Orthorhombic FeZn3Cr8O16 from first principles

The starting structure is that of MnZn3Fe8O16 (P-4m2), with Fe replaced by Cr, and Mn replaced by Fe.

Method
VASP relaxed the atoms and the lattice in PBE+U, with PBE PAW potentials (O, Cr_pv, Fe_pv, Zn), a 520 eV cutoff, Gaussian smearing of 0.05 eV, U = 3.7 eV on Cr d, U = 5.3 eV on Fe d and 4×4×3 k-points along the computed cell's own vectors. r2SCAN was run once at that geometry, with no U, from the same starting spins. Its potential for Cr has the 3p shell in the core. The spins are collinear and spin–orbit coupling is left out, so no moment has an orbital part. An atom's moment is the part within a sphere round it, so the atoms' moments needn't add up to the cell's. In a test, such moments on V to Ni lay typically 0.2 to 0.4 μB from measured ordered moments. In a test, a search of spin orders like the one below ended with antiparallel spins for three in four known antiferromagnets, and with parallel ones for seven in eight ferromagnets.

Computing times, on virtual CPUs of a shared Intel Xeon server
Method | k-points | Work | Runs | Total CPU time
PBE+U (VASP) | 4×4×3 | 1 cell of 28 atoms, relaxed | 7 | 5.3 h
r2SCAN (VASP) | 4×4×3 | 1 cell of 28 atoms, fixed geometry | 1 | 92 min
A total includes any relaxation, mostly from another method's geometry, and further runs for band edges, spin states, other properties or references, whose cells and meshes can differ.

The relaxed crystal lies within 0.1 Å of the higher symmetry P-4m2. In a test of crystals so near a higher symmetry, about one in twenty had stopped over 1 meV per atom short of its minimum. The PBE+U formation energy is against the pure elements, each relaxed by the same method but with no U on Cr or Fe. It includes the fitted corrections of Wang et al. (2021) that the Materials Project uses: −0.687 eV for each O, −1.999 eV for each Cr and −2.256 eV for each Fe. In a test on known compounds, such values lay typically 0.05 eV per atom from measured enthalpies, and over 0.18 in one case of ten. It doesn't show whether the crystal is stable against other compounds.

Structure
The crystal is orthorhombic (Pmm2). Its 28-atom cell in fractional coordinates:
a, b, c = 6.024, 6.03, 8.423 Å; α, β, γ = 90°, 90°, 90°
O 0.5 0.2746 0.6157
O 0 0.7737 0.1151
O 0.2748 0.5 0.3841
O 0.7738 0 0.8848
O 0.7252 0.5 0.3841
O 0.2262 0 0.8848
O 0.5 0.7254 0.6157
O 0 0.2263 0.1151
O 0.5 0.2218 0.1356
O 0 0.7259 0.6338
O 0.7258 0 0.366
O 0.2232 0.5 0.8638
O 0.2742 0 0.366
O 0.7768 0.5 0.8638
O 0.5 0.7782 0.1356
O 0 0.2741 0.6338
Cr 0.5 0.7506 0.3757
Cr 0 0.2499 0.874
Cr 0.2497 0 0.1254
Cr 0.7503 0.5 0.6248
Cr 0.7503 0 0.1254
Cr 0.2497 0.5 0.6248
Cr 0.5 0.2494 0.3757
Cr 0 0.7501 0.874
Fe 0.5 0.5 0.0028
Zn 0 0 0.5
Zn 0.5 0 0.7494
Zn 0 0.5 0.2506

Spin moments in μB, in the same order of atoms:
PBE+U: 0.01 0.01 −0.01 −0.01 −0.01 −0.01 0.01 0.01 0.03 0.01 −0.01 0.01 −0.01 0.01 0.03 0.01 2.94 2.94 −2.92 −2.93 −2.92 −2.93 2.94 2.94 3.72 0.00 0.00 0.00
r2SCAN: 0.00 0.00 0.00 0.00 0.00 0.00 0.00 0.00 0.04 0.00 0.00 0.04 0.00 0.04 0.04 0.00 2.87 2.88 −2.85 −2.87 −2.85 −2.87 2.87 2.88 3.59 0.00 0.00 0.00

Results
Net spin moment of the 28-atom cell: PBE+U gives 4.00 μB, r2SCAN gives 4.00 μB
Formation energy: PBE+U gives −2.246 eV/atom
Volume: PBE+U gives 10.93 Å³ per atom

In PBE+U the state given has antiparallel spins that don't cancel, and a gap at the computed k-points. Its spins started with sizes of 4 μB on Cr and 5 μB on Fe. The crystal was first relaxed from a start with parallel spins, and two other patterns of signs were then tried at that geometry. The lower lay 11 meV per atom of Cr or Fe below the first state, so it was relaxed in its turn and is the one given. The first had parallel spins, with a net moment of 28.00 μB for this cell. An order that wasn't tried may lie lower. The relaxation kept the symmetry of the atoms and their starting spins. Any distortions of under 0.02 Å were then averaged out. The crystal started in the space group P-4m2 and ended in Pmm2. That change may belong to this one state at 0 K, and need not be seen in a sample.